Relaxed structures: Ca2IrNi3P4

Hydrostatic pressure was applied to Ca2IrNi3P4. The atoms and the lattice relaxed at each pressure.

Ca2IrNi3P4 (P-4m2), relaxed in r2SCAN:
{"group": "P-4m2", "cell": {"a": 3.968, "c": 9.335}, "sites": [["Ca", "2g", 0, 0.5, 0.2607], ["Ir", "1a", 0, 0, 0], ["Ni", "1b", 0.5, 0.5, 0], ["Ni", "2g", 0, 0.5, 0.617], ["P", "1c", 0.5, 0.5, 0.5], ["P", "1d", 0, 0, 0.5], ["P", "2g", 0, 0.5, 0.8603]]}

Ca2IrNi3P4 (P-4m2), at 4 GPa, relaxed in r2SCAN:
{"group": "P-4m2", "cell": {"a": 3.927, "c": 9.273}, "sites": [["Ca", "2g", 0, 0.5, 0.2607], ["Ir", "1a", 0, 0, 0], ["Ni", "1b", 0.5, 0.5, 0], ["Ni", "2g", 0, 0.5, 0.6177], ["P", "1c", 0.5, 0.5, 0.5], ["P", "1d", 0, 0, 0.5], ["P", "2g", 0, 0.5, 0.8592]]}

Ca2IrNi3P4 (P-4m2), at 4 GPa, relaxed in PBEsol:
{"group": "P-4m2", "cell": {"a": 3.897, "c": 9.245}, "sites": [["Ca", "2g", 0, 0.5, 0.2608], ["Ir", "1a", 0, 0, 0], ["Ni", "1b", 0.5, 0.5, 0], ["Ni", "2g", 0, 0.5, 0.6191], ["P", "1c", 0.5, 0.5, 0.5], ["P", "1d", 0, 0, 0.5], ["P", "2g", 0, 0.5, 0.8586]]}

Ca2IrNi3P4 (P-4m2), at 8 GPa, relaxed in r2SCAN:
{"group": "P-4m2", "cell": {"a": 3.89, "c": 9.223}, "sites": [["Ca", "2g", 0, 0.5, 0.2607], ["Ir", "1a", 0, 0, 0], ["Ni", "1b", 0.5, 0.5, 0], ["Ni", "2g", 0, 0.5, 0.6182], ["P", "1c", 0.5, 0.5, 0.5], ["P", "1d", 0, 0, 0.5], ["P", "2g", 0, 0.5, 0.8581]]}

Ca2IrNi3P4 (P-4m2), at 8 GPa, relaxed in PBEsol:
{"group": "P-4m2", "cell": {"a": 3.862, "c": 9.196}, "sites": [["Ca", "2g", 0, 0.5, 0.2608], ["Ir", "1a", 0, 0, 0], ["Ni", "1b", 0.5, 0.5, 0], ["Ni", "2g", 0, 0.5, 0.6195], ["P", "1c", 0.5, 0.5, 0.5], ["P", "1d", 0, 0, 0.5], ["P", "2g", 0, 0.5, 0.8576]]}

Ca2IrNi3P4 (P-4m2), at 8 GPa, relaxed in HSE06:
{"group": "P-4m2", "cell": {"a": 3.844, "c": 9.342}, "sites": [["Ca", "2g", 0, 0.5, 0.2604], ["Ir", "1a", 0, 0, 0], ["Ni", "1b", 0.5, 0.5, 0], ["Ni", "2g", 0, 0.5, 0.6186], ["P", "1c", 0.5, 0.5, 0.5], ["P", "1d", 0, 0, 0.5], ["P", "2g", 0, 0.5, 0.8558]]}

Ca2IrNi3P4 (P-4m2), at 16 GPa, relaxed in r2SCAN:
{"group": "P-4m2", "cell": {"a": 3.824, "c": 9.145}, "sites": [["Ca", "2g", 0, 0.5, 0.2607], ["Ir", "1a", 0, 0, 0], ["Ni", "1b", 0.5, 0.5, 0], ["Ni", "2g", 0, 0.5, 0.6191], ["P", "1c", 0.5, 0.5, 0.5], ["P", "1d", 0, 0, 0.5], ["P", "2g", 0, 0.5, 0.8563]]}

Ca2IrNi3P4 (P-4m2), at 16 GPa, relaxed in PBEsol:
{"group": "P-4m2", "cell": {"a": 3.799, "c": 9.117}, "sites": [["Ca", "2g", 0, 0.5, 0.2609], ["Ir", "1a", 0, 0, 0], ["Ni", "1b", 0.5, 0.5, 0], ["Ni", "2g", 0, 0.5, 0.6201], ["P", "1c", 0.5, 0.5, 0.5], ["P", "1d", 0, 0, 0.5], ["P", "2g", 0, 0.5, 0.8559]]}

Ca2IrNi3P4 (P-4m2), at 16 GPa, relaxed in HSE06:
{"group": "P-4m2", "cell": {"a": 3.788, "c": 9.238}, "sites": [["Ca", "2g", 0, 0.5, 0.2605], ["Ir", "1a", 0, 0, 0], ["Ni", "1b", 0.5, 0.5, 0], ["Ni", "2g", 0, 0.5, 0.6197], ["P", "1c", 0.5, 0.5, 0.5], ["P", "1d", 0, 0, 0.5], ["P", "2g", 0, 0.5, 0.8546]]}
